Computed properties of Sc3YAl8 (P3m1)

Sc3YAl8 was modelled from Ca3YAl8 (P3m1) by replacing Ca by Sc.

How was it computed?
Our DFT code relaxed the cell in r2SCAN, with our DFT code's soft PAW datasets, plane waves to 500 eV, Gaussian smearing of 0.1 eV. A copy was also relaxed with PBEsol (our DFT code).

Computing times, on virtual CPUs of a shared AMD EPYC server
Method | k-points | One run
r2SCAN (our DFT code) | 7×7×4 | 54 s on 1 CPU
PBEsol (our DFT code) | 7×7×4 | 28 s on 1 CPU
OFR2 (VASP) | 7×7×4 | not given
r2SCAN+SOC (our DFT code) | 7×7×4 | 2 min on 1 CPU
HSE06 (our DFT code) | 7×7×4 | 96 s on 6 CPUs
One run is the wall time to compute the 12-atom cell from scratch, at fixed geometry with those k-points, plus any analysis of its bands, orbitals and charges, which differs between methods.

The resistivity is only the part that phonons cause in a perfect, ordered crystal, by the Boltzmann equation with harmonic phonons and no thermal expansion. In tests, half of 74 compounds measured 1.1 to 2 times r2SCAN's value, or 1.2 to 2.1 times PBEsol's, in part from their defects. A quarter measured more, carbides often several times as much, and a few about a third less than was computed. The mean over directions is the inverse of the mean conductivity, and is near a polycrystal's value.

Where are the atoms?
Trigonal, P3m1 (No. 156), with a = 5.377 Å, c = 8.888 Å
Al 1c (2/3, 1/3, 0.431), 1c (2/3, 1/3, 0.934), 3d (0.0077, 0.5038, 0.186), 3d (0.3256, 0.1628, 0.678)
Sc 1a (0, 0, 0.004), 1a (0, 0, 0.367), 1b (1/3, 2/3, 0.497)
Y 1b (1/3, 2/3, 0.867)

What is known of its stability?
At 0 K, r2SCAN finds no imaginary vibration in a supercell of 96 atoms.

What does the calculation predict?
Property | Method and value
Formation energy (eV/atom) | r2SCAN gives −0.542, PBEsol gives −0.495
Volume per atom (Å³) | r2SCAN gives 18.55, PBEsol gives 18.30
Resistivity from phonons at 300 K (mean over directions), in μΩ cm | r2SCAN gives 19.8, PBEsol gives 22.6
Bulk modulus (GPa) | PBEsol gives 89

It has no band gap in r2SCAN. It has none in HSE06 either.